Relaxed structures from a DFT study of interstitial Si in Dy2O3 (Ia-3)

They can include metastable forms and reference structures, such as a clean host or a free molecule. Learned potentials proposed many of the starting structures, and made any amorphous part.

A periodic cell (Dy64O96Si, charge +2), relaxed in r2SCAN:
161
Lattice="-10.5989 -10.5989 0 -10.5989 0 -10.5989 0 -10.5989 -10.5989" pbc="T T T"
Si -20.24 -20.241 -20.24
O -12.225 -12.095 -20.113
O -14.898 -14.447 -19.79
O -17.281 -16.934 -19.675
Dy -13.583 -15.905 -18.507
Dy -12.89 -10.639 -18.516
Dy -15.878 -13.234 -18.181
Dy -10.46 -7.923 -18.146
O -17.246 -14.833 -17.375
O -14.49 -11.622 -17.384
O -16.934 -19.675 -17.281
O -11.616 -12.081 -17.252
O -14.833 -17.374 -17.246
O -9.176 -9.596 -17.243
O -12.047 -9.201 -17.029
O -19.675 -17.281 -16.934
O -14.38 -14.508 -16.922
Dy -13.234 -18.18 -15.878
Dy -15.876 -15.876 -15.876
Dy -10.581 -15.879 -15.871
Dy -18.506 -13.583 -15.905
Dy -13.226 -12.901 -15.865
Dy -15.871 -10.58 -15.879
Dy -5.323 -10.594 -15.914
Dy -10.583 -10.586 -15.839
Dy -7.929 -8.286 -15.834
O -14.447 -19.789 -14.898
O -14.368 -9.217 -14.851
O -17.375 -17.246 -14.833
O -12.079 -14.514 -14.83
O -9.087 -11.954 -14.813
O -11.623 -17.384 -14.49
O -16.922 -14.38 -14.508
O -14.83 -12.079 -14.515
O -9.537 -9.085 -14.471
O -11.628 -6.796 -14.525
O -14.508 -16.922 -14.381
O -19.789 -14.898 -14.447
O -9.217 -14.851 -14.367
O -11.956 -11.641 -14.371
O -6.657 -9.54 -14.386
Dy -15.905 -18.506 -13.583
Dy -10.577 -13.229 -13.558
Dy -3.112 -10.571 -13.345
Dy -12.906 -5.307 -13.263
Dy -18.18 -15.878 -13.234
Dy -12.901 -15.864 -13.226
Dy -13.557 -10.577 -13.229
Dy -8.268 -10.582 -13.209
Dy -10.639 -18.516 -12.89
Dy -5.308 -13.263 -12.905
Dy -15.864 -13.226 -12.901
Dy -10.572 -7.922 -12.878
O -12.095 -20.113 -12.224
O -14.515 -14.83 -12.079
O -20.112 -12.225 -12.096
O -17.252 -11.616 -12.082
O -6.613 -11.627 -12.072
O -11.94 -9.521 -12.073
O -9.202 -6.304 -12.068
O -9.202 -17.029 -12.047
O -11.641 -14.371 -11.956
O -14.813 -9.087 -11.954
O -4.268 -9.072 -11.961
O -6.332 -6.763 -11.952
O -11.641 -3.697 -11.96
O -9.522 -12.073 -11.94
O -12.082 -17.252 -11.616
O -17.384 -14.49 -11.622
O -6.796 -14.525 -11.628
O -14.371 -11.956 -11.641
O -3.699 -11.96 -11.641
O -9.073 -9.199 -11.609
O -12.072 -6.613 -11.628
Dy -15.879 -15.871 -10.581
Dy -10.586 -15.84 -10.582
Dy -13.229 -13.558 -10.577
Dy -18.516 -12.89 -10.639
Dy -7.922 -12.878 -10.572
Dy -15.839 -10.582 -10.586
Dy -10.573 -10.573 -10.573
Dy -5.265 -10.598 -10.569
Dy -13.209 -8.268 -10.582
Dy -2.672 -8.273 -10.649
Dy -7.922 -7.583 -10.574
Dy -15.915 -5.323 -10.594
Dy -10.569 -5.264 -10.598
Dy -13.346 -3.111 -10.571
Dy -7.923 -18.147 -10.46
O -17.242 -9.176 -9.596
O -3.775 -6.656 -9.563
O -9.085 -14.471 -9.537
O -12.073 -11.94 -9.521
O -0.738 -9.398 -9.47
O -6.737 -9.211 -9.535
O -14.386 -6.657 -9.54
O -9.112 -3.81 -9.51
O -9.473 -0.738 -9.4
O -9.596 -17.243 -9.176
O -14.851 -14.367 -9.217
O -6.304 -12.068 -9.202
O -17.029 -12.047 -9.202
O -11.609 -9.073 -9.199
O -9.536 -6.736 -9.211
O -11.955 -14.813 -9.087
O -9.199 -11.609 -9.074
O -14.471 -9.537 -9.085
O -3.81 -9.511 -9.111
O -6.647 -6.319 -9.073
O -11.961 -4.268 -9.072
Dy -10.582 -13.209 -8.267
Dy -15.834 -7.929 -8.286
Dy -5.268 -7.923 -8.277
Dy -10.649 -2.672 -8.273
Dy -8.286 -15.834 -7.929
Dy -12.878 -10.572 -7.922
Dy -7.584 -10.573 -7.921
Dy -18.146 -10.459 -7.923
Dy -8.277 -5.268 -7.923
Dy -2.97 -5.272 -7.943
Dy -10.573 -7.921 -7.583
Dy -5.315 -2.628 -7.605
O -14.525 -11.628 -6.796
O -11.952 -6.332 -6.763
O -1.342 -6.346 -6.817
O -6.669 -4.225 -6.77
O -9.54 -14.386 -6.657
O -9.212 -9.535 -6.737
O -4.225 -6.77 -6.668
O -9.563 -3.775 -6.656
O -11.627 -12.072 -6.613
O -6.319 -9.073 -6.647
O -6.763 -11.952 -6.332
O -12.068 -9.202 -6.304
O -9.073 -6.647 -6.319
O -3.804 -3.904 -6.341
O -6.817 -1.342 -6.346
Dy -10.594 -15.915 -5.323
Dy -13.263 -12.905 -5.308
Dy -10.598 -10.568 -5.265
Dy -7.923 -8.277 -5.267
Dy -2.628 -7.605 -5.314
Dy -5.291 -5.291 -5.291
Dy -7.943 -2.97 -5.272
O -9.072 -11.961 -4.269
O -1.5 -3.949 -4.286
O -6.77 -6.668 -4.225
O -6.341 -3.804 -3.904
O -4.286 -1.5 -3.949
O -6.657 -9.563 -3.775
O -9.511 -9.112 -3.809
O -3.904 -6.341 -3.804
O -11.96 -11.641 -3.697
Dy -10.571 -13.346 -3.112
Dy -5.272 -7.943 -2.97
Dy -8.273 -10.649 -2.673
Dy -7.605 -5.314 -2.628
O -3.949 -4.286 -1.5
O -6.346 -6.817 -1.342
O -9.4 -9.472 -0.738
Dy -0.59 -0.592 -0.592

A periodic cell (Dy64O96Si, charge +4), relaxed in r2SCAN:
161
Lattice="-10.5989 -10.5989 0 -10.5989 0 -10.5989 0 -10.5989 -10.5989" pbc="T T T"
O -12.117 -11.988 -20.172
O -14.857 -14.408 -19.81
O -17.243 -16.937 -19.692
Dy -12.999 -10.741 -18.685
Dy -13.577 -15.902 -18.517
Dy -10.598 -7.949 -18.328
Dy -15.898 -13.249 -18.196
O -17.263 -14.853 -17.381
O -14.532 -11.644 -17.382
O -9.178 -9.51 -17.388
O -16.849 -19.732 -17.278
O -11.68 -12.017 -17.309
O -14.851 -17.387 -17.246
O -14.391 -14.513 -16.931
O -11.615 -8.883 -16.318
O -9.578 -7.014 -16.322
Dy -10.466 -10.861 -15.971
Dy -13.244 -18.216 -15.87
Dy -15.858 -15.876 -15.876
Dy -10.605 -15.898 -15.862
Dy -18.531 -13.585 -15.871
Dy -13.264 -12.912 -15.87
Dy -15.936 -10.621 -15.876
Dy -7.702 -8.355 -15.912
Si -10.596 -7.947 -15.446
O -17.386 -17.266 -14.906
O -14.407 -9.23 -14.908
O -14.415 -19.835 -14.81
O -12.097 -14.509 -14.811
O -9.03 -11.946 -14.784
O -11.647 -17.39 -14.487
O -16.966 -14.4 -14.512
O -14.829 -12.096 -14.512
O -9.686 -8.934 -14.519
O -11.504 -6.959 -14.52
O -14.527 -16.943 -14.369
O -19.891 -14.865 -14.44
O -9.223 -14.839 -14.359
O -11.903 -11.632 -14.44
O -6.719 -9.547 -14.39
Dy -15.871 -18.53 -13.555
Dy -10.594 -13.272 -13.534
Dy -18.233 -15.898 -13.255
Dy -13.561 -10.598 -13.256
Dy -12.911 -15.9 -13.224
Dy -2.982 -10.599 -13.206
Dy -8.26 -10.628 -13.146
Dy -12.935 -5.269 -13.147
Dy -10.597 -18.548 -12.876
Dy -15.898 -13.248 -12.899
Dy -5.298 -13.248 -12.877
Dy -10.597 -7.948 -12.558
O -14.529 -14.845 -12.077
O -17.266 -11.65 -12.077
O -6.678 -11.632 -12.086
O -11.973 -20.143 -12.03
O -9.221 -16.953 -12.029
O -11.972 -9.587 -12.022
O -14.832 -9.119 -11.982
O -6.363 -6.778 -11.982
O -9.222 -6.31 -12.021
O -11.634 -14.404 -11.931
O -20.16 -12.093 -11.933
O -9.537 -12.087 -11.937
O -4.261 -9.087 -11.945
O -11.657 -3.81 -11.938
O -17.419 -14.531 -11.656
O -14.374 -11.967 -11.657
O -12.09 -17.268 -11.592
O -6.778 -14.525 -11.606
O -3.818 -11.971 -11.605
O -9.091 -9.23 -11.598
O -12.103 -6.667 -11.598
Dy -7.912 -18.22 -10.586
Dy -15.913 -15.881 -10.603
Dy -10.619 -15.886 -10.598
Dy -13.264 -13.583 -10.584
Dy -18.529 -12.913 -10.586
Dy -7.926 -12.894 -10.577
Dy -21.174 -10.61 -10.598
Dy -15.88 -10.615 -10.604
Dy -5.316 -10.588 -10.581
Dy -2.684 -8.276 -10.586
Dy -15.879 -5.31 -10.581
Dy -13.269 -3.004 -10.577
Dy -10.607 -10.64 -10.529
Dy -13.274 -8.325 -10.549
Dy -7.92 -7.572 -10.548
Dy -10.587 -5.257 -10.529
O -9.078 -14.509 -9.571
O -12.091 -11.986 -9.513
O -17.358 -9.222 -9.546
O -6.812 -9.222 -9.537
O -14.382 -6.676 -9.537
O -3.836 -6.676 -9.545
O -9.102 -3.913 -9.512
O -14.861 -14.398 -9.218
O -16.932 -12.099 -9.219
O -6.338 -12.088 -9.211
O -11.634 -9.112 -9.197
O -9.56 -6.786 -9.197
O -9.477 -17.347 -9.09
O -11.965 -14.866 -9.071
O -9.226 -11.665 -9.07
O -14.508 -9.573 -9.09
O -3.952 -9.56 -9.094
O -1.119 -9.15 -9.09
O -6.686 -6.325 -9.089
O -11.969 -4.233 -9.07
O -9.229 -1.032 -9.073
Dy -10.62 -13.235 -8.284
Dy -15.848 -7.949 -8.291
Dy -5.346 -7.949 -8.291
Dy -10.575 -2.664 -8.284
Dy -8.197 -15.757 -8.085
Dy -18.168 -10.61 -7.97
Dy -3.027 -5.288 -7.97
Dy -12.899 -10.601 -7.907
Dy -7.618 -10.594 -7.919
Dy -8.294 -5.298 -7.907
Dy -10.597 -7.948 -7.575
Dy -5.298 -2.65 -7.595
O -14.519 -11.656 -6.759
O -9.225 -9.551 -6.758
O -1.419 -6.389 -6.789
O -11.969 -6.346 -6.758
O -6.675 -4.242 -6.758
O -9.516 -14.478 -6.71
O -4.345 -6.766 -6.679
O -11.625 -12.145 -6.625
O -6.343 -9.109 -6.647
O -9.57 -3.751 -6.625
O -6.805 -11.984 -6.332
O -12.093 -9.242 -6.307
O -9.1 -6.655 -6.307
O -3.793 -3.934 -6.324
O -6.802 -1.365 -6.324
Dy -10.728 -15.635 -5.372
Dy -13.274 -12.896 -5.264
Dy -10.589 -10.597 -5.262
Dy -7.95 -8.28 -5.271
Dy -2.892 -7.542 -5.313
Dy -5.339 -5.253 -5.272
Dy -7.921 -3.001 -5.264
Dy -5.257 -0.047 -5.272
O -9.098 -11.987 -4.213
O -6.779 -6.662 -4.212
O -1.566 -3.951 -4.186
O -9.547 -9.107 -3.888
O -6.341 -3.801 -3.886
O -4.254 -1.499 -3.886
O -11.971 -11.658 -3.761
O -6.667 -9.554 -3.771
O -3.875 -6.351 -3.792
Dy -5.322 -7.966 -2.957
Dy -10.6 -13.225 -2.935
Dy -8.283 -10.597 -2.626
Dy -7.614 -5.299 -2.607
O -3.918 -4.265 -1.488
O -6.335 -6.811 -1.346
O -9.105 -9.229 -0.993

A periodic cell (Dy64O96Si), relaxed in r2SCAN:
161
Lattice="-10.5989 -10.5989 0 -10.5989 0 -10.5989 0 -10.5989 -10.5989" pbc="T T T"
O -12.057 -11.983 -20.198
O -14.845 -14.397 -19.848
O -17.234 -16.935 -19.746
Dy -12.949 -10.635 -18.619
Dy -13.585 -15.891 -18.544
Dy -15.882 -13.229 -18.235
Dy -10.574 -7.943 -18.151
O -17.225 -14.813 -17.407
O -14.542 -11.644 -17.399
O -9.176 -9.582 -17.382
O -16.867 -19.711 -17.291
O -14.85 -17.385 -17.267
O -11.68 -12.127 -17.289
O -19.482 -17.17 -17.17
O -12.253 -9.317 -17.062
O -14.38 -14.511 -16.971
Dy -18.403 -18.74 -16.047
Dy -21.041 -15.836 -15.98
Dy -10.668 -10.628 -15.974
Dy -13.253 -18.209 -15.887
Dy -15.852 -15.855 -15.895
Dy -10.603 -15.891 -15.88
Dy -18.493 -13.558 -15.892
Dy -13.269 -12.904 -15.895
Dy -15.891 -10.598 -15.89
Dy -5.317 -10.62 -15.872
Si -10.348 -7.831 -15.042
O -17.283 -17.243 -14.894
O -12.106 -14.529 -14.853
O -9.114 -11.936 -14.861
O -14.43 -19.836 -14.846
O -14.409 -9.235 -14.84
O -11.641 -17.396 -14.523
O -16.935 -14.41 -14.52
O -14.869 -12.092 -14.515
O -14.506 -16.95 -14.393
O -19.791 -14.801 -14.418
O -9.229 -14.832 -14.386
O -12.008 -11.675 -14.418
O -6.793 -9.498 -14.443
O -11.768 -7.114 -14.314
O -10.111 -9.327 -14.208
Dy -15.901 -18.547 -13.595
Dy -10.62 -13.235 -13.593
Dy -18.257 -15.968 -13.284
Dy -12.905 -15.897 -13.244
Dy -13.566 -10.591 -13.229
Dy -8.343 -10.589 -13.224
Dy -2.984 -10.602 -13.245
Dy -12.898 -5.322 -13.207
Dy -10.595 -18.55 -12.91
Dy -15.906 -13.261 -12.902
Dy -5.304 -13.245 -12.899
Dy -10.581 -7.915 -12.439
O -11.964 -20.158 -12.1
O -9.225 -16.942 -12.11
O -14.528 -14.857 -12.088
O -17.264 -11.651 -12.086
O -6.698 -11.623 -12.131
O -11.652 -14.39 -11.973
O -20.139 -12.106 -11.966
O -9.571 -12.079 -11.964
O -14.863 -9.097 -11.953
O -4.248 -9.107 -11.982
O -6.342 -6.812 -11.969
O -11.634 -3.809 -11.955
O -12.019 -9.601 -11.935
O -9.191 -6.256 -11.9
O -12.095 -17.271 -11.655
O -17.412 -14.551 -11.659
O -6.786 -14.518 -11.631
O -14.396 -11.973 -11.639
O -3.816 -11.966 -11.636
O -9.065 -9.235 -11.505
O -12.123 -6.628 -11.489
Dy -7.95 -18.207 -10.607
Dy -15.897 -15.892 -10.607
Dy -10.605 -15.909 -10.602
Dy -13.254 -13.597 -10.594
Dy -18.534 -12.92 -10.599
Dy -7.956 -12.891 -10.609
Dy -21.174 -10.584 -10.592
Dy -15.899 -10.61 -10.6
Dy -5.318 -10.577 -10.617
Dy -2.634 -8.286 -10.6
Dy -15.871 -5.304 -10.623
Dy -13.239 -2.98 -10.602
Dy -10.619 -10.646 -10.519
Dy -13.285 -8.326 -10.526
Dy -7.897 -7.563 -10.513
Dy -10.585 -5.228 -10.496
O -9.136 -14.489 -9.612
O -17.386 -9.223 -9.556
O -3.796 -6.672 -9.553
O -12.113 -11.988 -9.505
O -6.772 -9.213 -9.52
O -14.409 -6.666 -9.536
O -9.077 -3.907 -9.494
O -9.549 -17.385 -9.258
O -14.853 -14.409 -9.218
O -16.927 -12.11 -9.224
O -6.348 -12.085 -9.248
O -11.641 -9.113 -9.168
O -1.03 -9.096 -9.233
O -9.554 -6.786 -9.163
O -11.972 -14.861 -9.099
O -9.221 -11.665 -9.066
O -14.53 -9.573 -9.072
O -3.939 -9.556 -9.138
O -6.646 -6.327 -9.063
O -11.974 -4.204 -9.054
O -9.204 -1.033 -9.101
Dy -10.608 -13.261 -8.284
Dy -5.274 -7.952 -8.278
Dy -15.885 -7.938 -8.305
Dy -10.578 -2.623 -8.273
Dy -8.196 -15.818 -8.063
Dy -18.182 -10.607 -7.953
Dy -12.916 -10.612 -7.896
Dy -7.6 -10.591 -7.939
Dy -8.278 -5.291 -7.896
Dy -2.98 -5.306 -7.943
Dy -10.596 -7.95 -7.567
Dy -5.293 -2.659 -7.59
O -9.219 -9.56 -6.777
O -11.976 -6.343 -6.781
O -1.35 -6.308 -6.765
O -6.663 -4.248 -6.763
O -9.501 -14.365 -6.682
O -14.524 -11.661 -6.748
O -6.336 -9.092 -6.658
O -4.252 -6.794 -6.665
O -11.646 -12.119 -6.643
O -9.55 -3.793 -6.645
O -6.781 -11.952 -6.355
O -12.097 -9.239 -6.306
O -9.1 -6.666 -6.305
O -3.795 -3.937 -6.337
O -6.788 -1.376 -6.339
Dy -2.672 -7.669 -5.351
Dy -13.236 -12.947 -5.273
Dy -10.591 -10.61 -5.281
Dy -7.942 -8.291 -5.28
Dy -5.284 -5.298 -5.277
Dy -7.952 -2.976 -5.28
O -1.448 -4.029 -4.255
O -9.088 -11.963 -4.25
O -6.785 -6.667 -4.248
O -9.551 -9.111 -3.921
O -6.342 -3.796 -3.914
O -4.248 -1.509 -3.912
O -11.966 -11.683 -3.787
O -6.666 -9.55 -3.792
O -3.901 -6.344 -3.802
Dy -10.578 -13.263 -2.978
Dy -5.289 -7.946 -2.988
Dy -8.281 -10.603 -2.642
Dy -7.607 -5.297 -2.647
O -3.902 -4.252 -1.525
O -6.337 -6.784 -1.382
O -9.089 -9.224 -1.054

A periodic cell (Dy64O96Si, charge +1, atomic moments summing to 0.6 μB), relaxed in r2SCAN:
161
Lattice="-10.5989 -10.5989 0 -10.5989 0 -10.5989 0 -10.5989 -10.5989" pbc="T T T"
O -12.077 -11.97 -20.176
O -14.842 -14.398 -19.855
O -17.231 -16.937 -19.757
Dy -12.928 -10.613 -18.588
Dy -13.589 -15.894 -18.548
Dy -15.871 -13.225 -18.241
Dy -10.551 -7.929 -18.185
O -17.219 -14.809 -17.412
O -14.53 -11.634 -17.393
O -16.858 -19.72 -17.305
O -14.866 -17.384 -17.271
O -11.677 -12.14 -17.293
O -9.173 -9.55 -17.334
O -19.475 -17.157 -17.183
O -14.381 -14.513 -16.969
O -12.157 -9.293 -16.982
Dy -18.357 -18.735 -16.079
Dy -10.628 -10.725 -15.985
Dy -13.26 -18.211 -15.895
Dy -15.855 -15.853 -15.896
Dy -10.607 -15.899 -15.887
Dy -18.485 -13.558 -15.897
Dy -13.274 -12.914 -15.891
Dy -15.905 -10.604 -15.892
Si -10.372 -7.832 -15.099
O -17.316 -17.23 -14.877
O -12.104 -14.532 -14.851
O -9.097 -11.949 -14.851
O -14.436 -19.836 -14.848
O -14.419 -9.24 -14.85
O -11.65 -17.4 -14.53
O -16.932 -14.397 -14.516
O -14.863 -12.095 -14.515
O -6.797 -9.486 -14.454
O -14.516 -16.948 -14.397
O -19.799 -14.835 -14.436
O -9.229 -14.841 -14.394
O -11.986 -11.675 -14.42
O -11.717 -7.127 -14.354
O -10.069 -9.26 -14.275
Dy -15.901 -18.542 -13.593
Dy -10.613 -13.255 -13.582
Dy -18.23 -15.925 -13.262
Dy -12.909 -15.903 -13.246
Dy -13.576 -10.603 -13.238
Dy -8.32 -10.603 -13.222
Dy -2.981 -10.599 -13.25
Dy -12.906 -5.31 -13.216
Dy -10.599 -18.553 -12.917
Dy -15.901 -13.253 -12.896
Dy -5.3 -13.245 -12.905
Dy -10.626 -7.96 -12.428
O -11.967 -20.16 -12.095
O -9.226 -16.947 -12.118
O -14.53 -14.859 -12.087
O -17.27 -11.65 -12.086
O -6.689 -11.618 -12.134
O -11.656 -14.393 -11.972
O -20.15 -12.109 -11.964
O -9.562 -12.087 -11.966
O -14.867 -9.108 -11.961
O -4.252 -9.103 -11.98
O -6.343 -6.8 -11.971
O -9.211 -6.293 -11.969
O -11.64 -3.811 -11.968
O -12.023 -9.613 -11.946
O -12.097 -17.275 -11.655
O -17.407 -14.54 -11.648
O -6.781 -14.519 -11.641
O -14.397 -11.975 -11.639
O -3.811 -11.966 -11.646
O -9.079 -9.248 -11.534
O -12.134 -6.641 -11.521
Dy -7.949 -18.211 -10.619
Dy -15.893 -15.894 -10.6
Dy -10.603 -15.909 -10.614
Dy -13.257 -13.601 -10.595
Dy -18.539 -12.912 -10.599
Dy -7.947 -12.897 -10.611
Dy -21.183 -10.585 -10.597
Dy -15.906 -10.614 -10.601
Dy -5.301 -10.585 -10.611
Dy -2.636 -8.289 -10.603
Dy -13.24 -2.973 -10.603
Dy -10.62 -10.667 -10.522
Dy -13.302 -8.334 -10.527
Dy -7.901 -7.573 -10.536
Dy -10.583 -5.234 -10.526
O -9.136 -14.489 -9.621
O -17.393 -9.227 -9.557
O -3.796 -6.675 -9.552
O -12.116 -11.993 -9.511
O -6.776 -9.22 -9.539
O -14.406 -6.669 -9.543
O -9.084 -3.913 -9.515
O -9.546 -17.386 -9.271
O -14.85 -14.412 -9.214
O -16.936 -12.107 -9.219
O -6.345 -12.086 -9.25
O -11.641 -9.115 -9.184
O -1.028 -9.09 -9.215
O -9.56 -6.791 -9.197
O -11.97 -14.871 -9.096
O -9.219 -11.664 -9.076
O -14.534 -9.576 -9.078
O -3.929 -9.556 -9.121
O -6.659 -6.334 -9.079
O -11.974 -4.221 -9.079
O -9.217 -1.03 -9.089
Dy -10.609 -13.256 -8.299
Dy -5.292 -7.955 -8.292
Dy -15.885 -7.937 -8.317
Dy -10.587 -2.642 -8.291
Dy -8.181 -15.809 -8.077
Dy -18.186 -10.609 -7.955
Dy -12.917 -10.614 -7.902
Dy -7.601 -10.592 -7.946
Dy -8.284 -5.298 -7.912
Dy -2.981 -5.304 -7.948
Dy -10.597 -7.951 -7.579
Dy -5.295 -2.661 -7.594
O -14.526 -11.664 -6.755
O -9.222 -9.563 -6.786
O -11.98 -6.346 -6.79
O -6.668 -4.255 -6.774
O -9.492 -14.343 -6.701
O -11.648 -12.122 -6.652
O -6.338 -9.095 -6.664
O -4.268 -6.796 -6.679
O -1.347 -6.338 -6.747
O -9.554 -3.793 -6.656
O -6.779 -11.956 -6.362
O -12.098 -9.239 -6.317
O -9.101 -6.667 -6.322
O -3.796 -3.941 -6.339
O -6.796 -1.379 -6.342
Dy -10.46 -15.786 -5.43
Dy -2.738 -7.665 -5.363
Dy -13.239 -12.942 -5.281
Dy -10.593 -10.611 -5.289
Dy -7.948 -8.292 -5.289
Dy -5.297 -5.293 -5.285
Dy -7.947 -2.993 -5.287
Dy -5.311 -0.032 -5.278
O -9.09 -11.974 -4.252
O -6.783 -6.669 -4.253
O -1.449 -4.028 -4.27
O -9.555 -9.115 -3.927
O -6.338 -3.8 -3.919
O -4.249 -1.509 -3.917
O -11.965 -11.687 -3.79
O -6.673 -9.552 -3.794
O -3.889 -6.357 -3.819
Dy -10.576 -13.265 -2.985
Dy -5.299 -7.953 -2.99
Dy -7.609 -5.301 -2.651
Dy -8.288 -10.604 -2.646
O -3.898 -4.253 -1.534
O -6.334 -6.786 -1.389
O -9.096 -9.229 -1.056
Dy -5.272 -5.302 -0.03

A periodic cell (Dy64O96Si, charge +3, atomic moments summing to 0.6 μB), relaxed in r2SCAN:
161
Lattice="-10.5989 -10.5989 0 -10.5989 0 -10.5989 0 -10.5989 -10.5989" pbc="T T T"
Dy -15.887 -15.904 -21.176
O -12.102 -11.978 -20.175
O -14.86 -14.409 -19.811
O -17.258 -16.93 -19.678
Dy -13.09 -10.681 -18.664
Dy -13.583 -15.894 -18.514
Dy -10.665 -7.969 -18.301
Dy -15.916 -13.256 -18.202
O -17.277 -14.86 -17.366
O -14.553 -11.693 -17.398
O -9.183 -9.504 -17.376
O -16.849 -19.729 -17.277
O -11.695 -11.996 -17.301
O -14.857 -17.385 -17.24
O -14.397 -14.52 -16.925
O -9.551 -6.973 -16.312
O -11.548 -8.834 -16.216
Dy -10.499 -10.831 -15.963
Dy -13.244 -18.205 -15.868
Dy -15.861 -15.869 -15.87
Dy -10.606 -15.886 -15.863
Dy -18.529 -13.568 -15.861
Dy -13.269 -12.906 -15.875
Dy -7.698 -8.342 -15.911
Si -10.542 -7.882 -15.381
O -17.383 -17.257 -14.894
O -14.416 -19.825 -14.823
O -12.101 -14.502 -14.811
O -9.049 -11.924 -14.78
O -14.414 -9.226 -14.808
O -11.646 -17.381 -14.49
O -16.964 -14.394 -14.504
O -14.827 -12.088 -14.512
O -9.619 -8.873 -14.468
O -11.445 -6.892 -14.464
O -14.525 -16.935 -14.366
O -19.89 -14.845 -14.424
O -9.232 -14.83 -14.352
O -11.915 -11.628 -14.423
O -6.713 -9.542 -14.392
Dy -15.873 -18.522 -13.558
Dy -10.604 -13.261 -13.53
Dy -18.235 -15.886 -13.24
Dy -12.908 -15.891 -13.221
Dy -13.566 -10.593 -13.232
Dy -2.987 -10.592 -13.215
Dy -12.944 -5.287 -13.159
Dy -8.27 -10.608 -13.144
Dy -10.595 -18.543 -12.88
Dy -5.301 -13.252 -12.875
Dy -15.896 -13.237 -12.894
Dy -10.59 -7.929 -12.519
O -11.973 -20.137 -12.058
O -14.528 -14.84 -12.072
O -17.263 -11.639 -12.069
O -6.698 -11.648 -12.106
O -9.229 -16.943 -12.015
O -11.97 -9.577 -12.004
O -4.267 -9.088 -11.974
O -6.358 -6.774 -11.974
O -9.214 -6.292 -11.99
O -11.635 -14.399 -11.922
O -20.147 -12.088 -11.932
O -9.553 -12.076 -11.933
O -14.841 -9.106 -11.946
O -11.659 -3.806 -11.932
O -12.09 -17.264 -11.601
O -17.416 -14.521 -11.644
O -6.785 -14.526 -11.601
O -14.385 -11.965 -11.634
O -3.826 -11.969 -11.621
O -9.087 -9.224 -11.564
O -12.106 -6.655 -11.569
Dy -7.93 -18.215 -10.571
Dy -10.632 -15.891 -10.582
Dy -13.268 -13.582 -10.575
Dy -18.533 -12.902 -10.577
Dy -7.939 -12.897 -10.58
Dy -15.885 -10.607 -10.588
Dy -5.343 -10.584 -10.613
Dy -2.683 -8.283 -10.602
Dy -5.312 -5.283 -10.587
Dy -13.266 -2.986 -10.573
Dy -10.596 -0.008 -10.589
Dy -10.609 -10.636 -10.513
Dy -13.281 -8.319 -10.532
Dy -7.902 -7.559 -10.515
Dy -10.588 -5.232 -10.511
O -9.084 -14.517 -9.556
O -12.101 -11.979 -9.505
O -17.368 -9.215 -9.533
O -6.805 -9.218 -9.524
O -14.394 -6.67 -9.526
O -3.817 -6.672 -9.55
O -9.101 -3.894 -9.495
O -14.869 -14.389 -9.21
O -16.937 -12.089 -9.207
O -6.352 -12.09 -9.221
O -3.971 -9.591 -9.196
O -11.636 -9.105 -9.182
O -1.095 -9.144 -9.155
O -9.556 -6.77 -9.178
O -9.512 -17.355 -9.063
O -11.969 -14.855 -9.062
O -9.226 -11.665 -9.062
O -14.512 -9.566 -9.07
O -6.668 -6.319 -9.064
O -11.978 -4.22 -9.055
O -9.229 -1.02 -9.071
Dy -10.623 -13.226 -8.279
Dy -5.284 -7.972 -8.264
Dy -15.855 -7.942 -8.286
Dy -10.596 -2.631 -8.278
Dy -8.225 -15.774 -8.055
Dy -18.179 -10.604 -7.96
Dy -3.041 -5.276 -7.951
Dy -12.902 -10.594 -7.899
Dy -7.614 -10.587 -7.914
Dy -8.283 -5.28 -7.897
Dy -10.594 -7.938 -7.565
Dy -5.305 -2.641 -7.587
O -14.523 -11.642 -6.757
O -9.228 -9.544 -6.759
O -1.427 -6.355 -6.759
O -11.973 -6.338 -6.756
O -9.523 -14.453 -6.698
O -4.391 -6.677 -6.685
O -6.682 -4.216 -6.741
O -11.628 -12.129 -6.625
O -6.359 -9.097 -6.649
O -9.576 -3.739 -6.617
O -6.799 -11.972 -6.327
O -12.097 -9.234 -6.303
O -9.1 -6.641 -6.302
O -3.798 -3.899 -6.316
O -6.807 -1.353 -6.313
Dy -10.744 -15.612 -5.36
Dy -2.911 -7.635 -5.412
Dy -13.274 -12.879 -5.262
Dy -10.586 -10.587 -5.258
Dy -5.291 -10.579 -5.303
Dy -7.943 -8.271 -5.269
Dy -5.323 -5.243 -5.251
Dy -7.932 -2.987 -5.256
Dy -5.259 -0.039 -5.27
O -9.101 -11.972 -4.212
O -6.784 -6.652 -4.202
O -1.577 -3.927 -4.17
O -9.545 -9.095 -3.892
O -6.361 -3.785 -3.872
O -4.261 -1.495 -3.888
O -11.97 -11.645 -3.761
O -6.663 -9.544 -3.779
O -3.872 -6.368 -3.82
Dy -10.602 -13.213 -2.923
Dy -5.311 -7.956 -2.949
Dy -8.277 -10.585 -2.626
Dy -7.621 -5.297 -2.603
O -3.926 -4.272 -1.488
O -6.349 -6.806 -1.331
O -9.103 -9.219 -1
